Zr3TiTe8 (R-3m)

The starting structure is a calculated one from the Alexandria database (agm006021652).

How was it computed?
We optimised the atoms and lattice with plane-wave r2SCAN+D3(BJ) in our DFT code, keeping the symmetry. We then ran the hybrid HSE06+D3(BJ) (our DFT code) and TM (VASP) on the result. For comparison we relaxed it with rVV10 (our DFT code).

Computing times, on virtual CPUs of a shared AMD EPYC server
Method | k-points | One run
r2SCAN+D3(BJ) (our DFT code) | 5×5×5 | 73 s on 1 CPU
r2SCAN+D3(BJ) (VASP) | 5×5×5 | not given
rVV10 (our DFT code) | 5×5×5 | 50 s on 1 CPU
TM (VASP) | 5×5×5 | not given
r2SCAN+SOC (our DFT code) | 5×5×5 | 2 min on 4 CPUs
HSE06+D3(BJ) (our DFT code) | 5×5×5 | 70 s on 12 CPUs
HSE12s (our DFT code) | 5×5×5 | 86 s on 12 CPUs
One run is the wall time to compute the 12-atom cell from scratch, at fixed geometry with those k-points, plus any analysis of its bands, orbitals and charges, which differs between methods.

HSE06+D3(BJ) tends to make a metal's bands too wide and its moments too large, so a GGA is often nearer to measurement. TM is Tao and Mo's meta-GGA, which comes from an expansion of the density matrix. The density of states is a broadened average over interpolated bands, and can be 20% or more from the value at the Fermi level itself.

Where are the atoms?
data_Zr3TiTe8
_symmetry_space_group_name_H-M 'R-3m'
_symmetry_Int_Tables_number 166
_cell_length_a 7.867
_cell_length_b 7.867
_cell_length_c 20.827
_cell_angle_alpha 90
_cell_angle_beta 90
_cell_angle_gamma 120
loop_
_atom_site_label
_atom_site_fract_x
_atom_site_fract_y
_atom_site_fract_z
Ti1 0 0 0.5
Zr1 0 0.5 0.5
Te1 0 0 0.2528
Te2 0.1719 0.3438 0.083

What does the calculation predict?
Property | Method and value
Formation energy (eV/atom) | r2SCAN+D3(BJ) gives −0.977, rVV10 gives −0.766
Volume per atom (Å³) | r2SCAN+D3(BJ) gives 31.01, rVV10 gives 31.52
Bulk modulus (GPa) | rVV10 gives 28
Density of states within 0.4 eV of E_F (states/eV per atom) | r2SCAN+D3(BJ) gives 0.29, HSE06+D3(BJ) gives 0.19, rVV10 gives 0.40, TM gives 0.35
Shear modulus (GPa) | rVV10 gives 11

It has no band gap in r2SCAN+D3(BJ), and the states at the Fermi level are mainly Zr d, Te p and Ti d. It has none in HSE06+D3(BJ) or HSE12s either. With 7×7×7 k-points in place of 5×5×5, r2SCAN+D3(BJ) gives a density of states within 0.4 eV of E_F of 0.33 states/eV per atom.